Trigonal BaPb2P2 from first principles

BaPb2P2 was built from BaCd2P2 (P-3m1) by replacing Cd by Pb.

VASP relaxed the cell in PBEsol, with PBE PAW potentials (P, Ba_sv_GW, Pb_d), a 520 eV cutoff, Gaussian smearing of 0.1 eV. That geometry also served for the hybrid HSEsol (VASP). A copy was also relaxed with the machine-learned potential PET-OMat-S and r2SCAN (VASP).

Computing times, on virtual CPUs of a shared Intel Xeon server
Method | k-points | One run
PBEsol (VASP) | 9×9×5 | 1.7 min on 1 CPU
r2SCAN (VASP) | 9×9×5 | 4 min on 1 CPU
HSEsol (VASP) | 5×5×3 | 4.3 min on 8 CPUs
PET-OMat-S | n/a | under 1 s on 1 CPU
One run is the wall time to compute the 5-atom cell from scratch, at fixed geometry with those k-points, plus any analysis of its bands, orbitals and charges, which differs between methods.

The cell's proportions changed by 38% as it relaxed. Spin-orbit coupling is left out of the properties listed below, though the crystal holds Pb. The formation energy's elemental references include orthorhombic P.

The crystal is trigonal (P-3m1). Its primitive cell in extended XYZ format, in Å:
5
Lattice="4.1902 0 0 -2.0951 3.6288 0 0 0 9.838" pbc="T T T"
P 2.095 1.21 7.814
P 0 2.419 2.024
Pb 2.095 1.21 3.413
Pb 0 2.419 6.425
Ba 0 0 0

Ba has 6 P at 3.15 Å.

Property | Method and value
Band gap (eV) | PBEsol gives 0.08, HSEsol gives 0.47, r2SCAN gives 0.35
Formation energy (eV/atom) | PBEsol gives −0.490, PET-OMat-S gives −0.491, r2SCAN gives −0.630
Volume per atom (Å³) | PBEsol gives 29.92, PET-OMat-S gives 32.41, r2SCAN gives 31.59
Bulk modulus (GPa) | PET-OMat-S gives 30
Shear modulus (GPa) | PET-OMat-S gives 12
Debye temperature from elasticity (K) | PET-OMat-S gives 142
Highest TO phonon at Γ (cm⁻¹) | PBEsol gives 271, PET-OMat-S gives 274, r2SCAN gives 277

The PBEsol gap is so narrow that the bands may be crossed or inverted.

At 0 K, PBEsol finds no imaginary vibration at the zone centre.